Relaxed structures: MoGeO4

In MoGeO4, every Mo atom was replaced by Ti, Cr or W. Each began in the structure of MoGeO4, and the atoms and the lattice relaxed within its symmetry.

TiGeO4 (P-421m), relaxed in r2SCAN (VASP):
{"group": "P-42_1m", "cell": {"a": 4.496, "c": 5.884}, "sites": [["Ge", "2c", 0, 0.5, 0.621], ["O", "4e", 0.1917, 0.3083, 0.8662], ["O", "4e", 0.1985, 0.3015, 0.3801], ["Ti", "2c", 0, 0.5, 0.126]]}

CrGeO4 (P-421m), spin-polarized, relaxed in PBEsol (VASP):
{"group": "P-42_1m", "cell": {"a": 4.394, "c": 5.827}, "sites": [["Cr", "2c", 0, 0.5, 0.1214], ["Ge", "2c", 0, 0.5, 0.6221], ["O", "4e", 0.1956, 0.3044, 0.3742], ["O", "4e", 0.1963, 0.3037, 0.8744]]}

WGeO4 (P-421m), relaxed in PBEsol (VASP):
{"group": "P-42_1m", "cell": {"a": 4.495, "c": 6.228}, "sites": [["Ge", "2c", 0, 0.5, 0.6105], ["O", "4e", 0.1916, 0.3084, 0.8606], ["O", "4e", 0.1931, 0.3069, 0.3751], ["W", "2c", 0, 0.5, 0.1194]]}

CrGeO4 (P-421m), held on the lattice of MoGeO4, spin-polarized, relaxed in r2SCAN (VASP):
{"group": "P-42_1m", "cell": {"a": 4.523, "c": 6.103}, "sites": [["Cr", "2c", 0, 0.5, 0.1222], ["Ge", "2c", 0, 0.5, 0.6196], ["O", "4e", 0.1938, 0.3062, 0.8722], ["O", "4e", 0.1946, 0.3054, 0.3767]]}

CrGeO4 (P-421m), held on the lattice of MoGeO4, spin-polarized, relaxed in PBEsol (VASP):
{"group": "P-42_1m", "cell": {"a": 4.509, "c": 6.118}, "sites": [["Cr", "2c", 0, 0.5, 0.1204], ["Ge", "2c", 0, 0.5, 0.6211], ["O", "4e", 0.193, 0.307, 0.3738], ["O", "4e", 0.194, 0.306, 0.8757]]}
